Computed properties of Ti3Ni4Ge4 (Immm)

This crystal was derived from Zr3Ni4Ge4 (Immm) by replacing Zr by Ti.

Structure relaxed by r2SCAN in the program VASP. Relaxed separately: PBEsol (VASP) and the machine-learned potential MACE-MPA-0.

Computing times, on virtual CPUs of a shared Intel Xeon server
Method | k-points | One run
r2SCAN (VASP) | 8×8×8 | not given
r2SCAN (GPAW) | 8×8×8 | 15 min on 8 CPUs
PBEsol (VASP) | 8×8×8 | not given
MACE-MPA-0 | n/a | under 1 s on 1 CPU
One run is the wall time to compute the 11-atom cell from scratch, at fixed geometry with those k-points, plus any analysis of its bands, orbitals and charges, which differs between methods.

The properties listed below are for a state with no moment on Ni. The density of states is a broadened average over interpolated bands, and can be 20% or more from the value at the Fermi level itself.

The crystal is orthorhombic (Immm). Its primitive cell in extended XYZ format, in Å:
11
Lattice="-3.7776 0 0 0 6.4339 0 1.8888 -3.217 -6.2004" pbc="T T T"
Ni -1.889 5.138 -2.214
Ni 0 -1.921 -3.987
Ni -1.889 1.296 -2.214
Ni 0 1.921 -3.987
Ge -1.889 4.499 0
Ge -1.889 1.935 0
Ge -1.889 3.217 -3.557
Ge 0 0 -2.643
Ti 0 0 0
Ti 0 3.217 -1.553
Ti -1.889 0 -4.647

Property | Method and value
Formation energy (eV/atom) | r2SCAN gives −0.607, PBEsol gives −0.644, MACE-MPA-0 gives −0.566
Volume per atom (Å³) | r2SCAN gives 13.70, PBEsol gives 13.52, MACE-MPA-0 gives 13.97
Bulk modulus (GPa) | MACE-MPA-0 gives 156
Density of states within 0.4 eV of E_F (states/eV per atom) | r2SCAN gives 0.55, PBEsol gives 0.60

It has no band gap in r2SCAN, and the states at the Fermi level are mainly Ti d and Ni d.

At 0 K, MACE-MPA-0 finds no imaginary vibration in a supercell of 44 atoms.